Relaxed structures: ZnB2CrO6

One point defect at a time was put into ZnB2CrO6: Cr vacancy; Zn vacancy; O interstitial. The perfect cell has 40 atoms. Its lattice was held, and the atoms relaxed.

A neutral Cr vacancy in ZnB2CrO6 (R-3), 40-atom cell, spin-polarized, relaxed in r2SCAN:
{"group": "R-3", "cell": {"a": 9.218, "c": 14.337}, "sites": [["B", "6c", 0, 0, 0.244], ["B", "18f", 0.0014, 0.5042, 0.247], ["Cr", "9d", 0, 0.5, 0.5], ["O", "18f", 0.0084, 0.1863, 0.0885], ["O", "18f", 0.0085, 0.6503, 0.7603], ["O", "18f", 0.0129, 0.1551, 0.7573], ["O", "18f", 0.0207, 0.832, 0.5958], ["Zn", "3a", 0, 0, 0], ["Zn", "9e", 0, 0.5, 0]]}

A neutral Cr vacancy in ZnB2CrO6 (R-3), 40-atom cell, spin-polarized, relaxed in PBEsol:
{"group": "R-3", "cell": {"a": 9.223, "c": 14.21}, "sites": [["B", "6c", 0, 0, 0.2447], ["B", "18f", 0.0029, 0.5079, 0.2469], ["Cr", "9d", 0, 0.5, 0.5], ["O", "18f", 0.0055, 0.185, 0.0893], ["O", "18f", 0.0126, 0.6509, 0.7629], ["O", "18f", 0.0172, 0.1572, 0.7578], ["O", "18f", 0.0209, 0.833, 0.5985], ["Zn", "3a", 0, 0, 0], ["Zn", "9e", 0, 0.5, 0]]}

A neutral Zn vacancy in ZnB2CrO6 (R-3), 40-atom cell, spin-polarized, relaxed in r2SCAN:
{"group": "R-3", "cell": {"a": 9.218, "c": 14.337}, "sites": [["B", "6c", 0, 0, 0.2444], ["B", "18f", 0.0007, 0.5016, 0.2432], ["Cr", "3b", 0, 0, 0.5], ["Cr", "9d", 0, 0.5, 0.5], ["O", "18f", 0.0073, 0.1979, 0.0981], ["O", "18f", 0.0082, 0.1531, 0.7544], ["O", "18f", 0.0129, 0.6952, 0.0854], ["O", "18f", 0.0222, 0.8445, 0.5792], ["Zn", "9e", 0, 0.5, 0]]}

A neutral Zn vacancy in ZnB2CrO6 (R-3), 40-atom cell, spin-polarized, relaxed in PBEsol:
{"group": "R-3", "cell": {"a": 9.223, "c": 14.21}, "sites": [["B", "6c", 0, 0, 0.244], ["B", "18f", 0.0007, 0.5013, 0.2432], ["Cr", "3b", 0, 0, 0.5], ["Cr", "9d", 0, 0.5, 0.5], ["O", "18f", 0.0074, 0.1981, 0.0979], ["O", "18f", 0.0087, 0.1537, 0.7547], ["O", "18f", 0.012, 0.6945, 0.0851], ["O", "18f", 0.0223, 0.8457, 0.5791], ["Zn", "9e", 0, 0.5, 0]]}

A neutral O interstitial in ZnB2CrO6 (R-3), 40-atom cell, spin-polarized, relaxed in r2SCAN:
41
Lattice="0 5.322 4.7789 4.609 2.661 -4.7789 -4.609 2.661 -4.7789" pbc="T T T"
O -1.405 5.234 -6.098
B -0.033 5.32 -6.083
O 0.571 6.571 -6.119
O 0.74 4.189 -6.002
Zn 2.238 6.626 -4.849
Zn 4.535 2.7 -4.702
O -3.12 5.062 -3.677
O 1.609 2.716 -3.552
B 2.204 3.942 -3.566
O 3.575 4.01 -3.613
O 1.49 5.114 -3.561
B -2.32 3.951 -3.538
O -0.952 4.048 -3.539
O -0.656 6.722 -3.541
O -0.801 9.095 -3.482
O -2.945 2.748 -3.407
B -0.052 7.941 -3.432
O 1.331 7.995 -3.308
Cr -0.019 5.28 -2.417
Cr 2.289 9.281 -2.358
O -3.628 6.648 -1.88
O 3.089 5.48 -1.358
O 0.729 1.443 -1.314
O -1.377 2.535 -1.281
B -0.002 2.614 -1.319
O 0.619 3.834 -1.324
O -1.53 5.456 -1.319
O 0.939 6.517 -1.298
B 2.314 6.619 -1.304
O -1.66 7.887 -1.275
B -2.257 6.64 -1.241
O 2.939 7.838 -1.242
O -3.5 6.476 -0.433
Zn 2.302 3.971 -0.061
Zn -0.023 7.963 -0.031
O -0.672 4.055 1.105
O 1.332 5.407 1.108
B -0.045 5.301 1.154
O -0.816 6.432 1.21
Cr -0.078 2.587 2.184
Cr 2.265 6.61 2.354

A neutral O interstitial in ZnB2CrO6 (R-3), 40-atom cell, spin-polarized, relaxed in PBEsol:
41
Lattice="0 5.3247 4.7367 4.6113 2.6623 -4.7367 -4.6113 2.6623 -4.7367" pbc="T T T"
O 0.574 6.576 -6.063
O 0.753 4.188 -5.959
O -1.404 5.226 -6.045
B -0.028 5.326 -6.033
Zn 2.239 6.631 -4.804
Zn 4.538 2.704 -4.654
O -3.121 5.063 -3.662
O 3.58 4.013 -3.574
O 1.61 2.71 -3.52
B 2.205 3.944 -3.531
B -2.316 3.957 -3.502
O -0.943 4.059 -3.509
O 1.49 5.117 -3.533
O -0.658 6.714 -3.503
O -0.808 9.092 -3.455
O -2.931 2.742 -3.366
B -0.048 7.941 -3.401
O 1.333 7.99 -3.277
Cr -0.021 5.283 -2.397
Cr 2.292 9.285 -2.332
O -3.633 6.646 -1.876
O 0.731 1.444 -1.304
O -1.379 2.54 -1.265
B -0.003 2.617 -1.308
O 0.619 3.846 -1.322
O -1.531 5.459 -1.298
O 3.093 5.487 -1.348
O 0.927 6.511 -1.286
B 2.308 6.619 -1.303
O -1.664 7.897 -1.26
B -2.263 6.643 -1.224
O 2.927 7.851 -1.233
O -3.51 6.482 -0.418
Zn 2.305 3.977 -0.068
Zn -0.023 7.964 -0.031
O -0.673 4.06 1.087
B -0.049 5.303 1.145
O 1.333 5.419 1.097
O -0.826 6.44 1.214
Cr -0.069 2.593 2.159
Cr 2.267 6.612 2.333
